Relaxed structures: Li2AgBiCl6

In Li2AgBiCl6, every Cl atom was replaced by F, Br or I. Each began in the structure of Li2AgBiCl6, and the atoms and the lattice relaxed within its symmetry.

Li2AgBiF6 (R3), relaxed in PBEsol:
{"group": "R3", "cell": {"a": 5.53, "c": 13.597}, "sites": [["Ag", "3a", 0, 0, 0.7758], ["Bi", "3a", 0, 0, 0.2919], ["F", "9b", 0.0747, 0.3337, 0.5889], ["F", "9b", 0.1019, 0.7442, 0.0782], ["Li", "3a", 0, 0, 0.0059], ["Li", "3a", 0, 0, 0.5192]]}

Li2AgBiBr6 (R3), relaxed in PBEsol:
{"group": "R3", "cell": {"a": 6.939, "c": 19.033}, "sites": [["Ag", "3a", 0, 0, 0.1945], ["Bi", "3a", 0, 0, 0.6835], ["Br", "9b", 0.0048, 0.6425, 0.2539], ["Br", "9b", 0.0164, 0.3671, 0.7574], ["Li", "3a", 0, 0, 0.001], ["Li", "3a", 0, 0, 0.493]]}

Li2AgBiI6 (R3), relaxed in PBEsol:
{"group": "R3", "cell": {"a": 7.473, "c": 20.644}, "sites": [["Ag", "3a", 0, 0, 0.2606], ["Bi", "3a", 0, 0, 0.6763], ["I", "9b", 0.011, 0.3207, 0.0825], ["I", "9b", 0.0287, 0.6948, 0.5787], ["Li", "3a", 0, 0, 0.0005], ["Li", "3a", 0, 0, 0.485]]}

Li2AgBiBr6 (R3), held on the lattice of Li2AgBiCl6, relaxed in r2SCAN:
{"group": "R3", "cell": {"a": 6.673, "c": 18.057}, "sites": [["Ag", "3a", 0, 0, 0.2068], ["Bi", "3a", 0, 0, 0.6874], ["Br", "9b", 0.0047, 0.3799, 0.7544], ["Br", "9b", 0.0481, 0.7074, 0.5833], ["Li", "3a", 0, 0, 0.0022], ["Li", "3a", 0, 0, 0.4965]]}

Li2AgBiBr6 (R3), held on the lattice of Li2AgBiCl6, relaxed in PBEsol:
{"group": "R3", "cell": {"a": 6.594, "c": 17.897}, "sites": [["Ag", "3a", 0, 0, 0.7937], ["Bi", "3a", 0, 0, 0.3126], ["Br", "9b", 0.0101, 0.6282, 0.7509], ["Br", "9b", 0.0493, 0.3384, 0.5786], ["Li", "3a", 0, 0, 0.5019], ["Li", "3a", 0, 0, 0.9975]]}
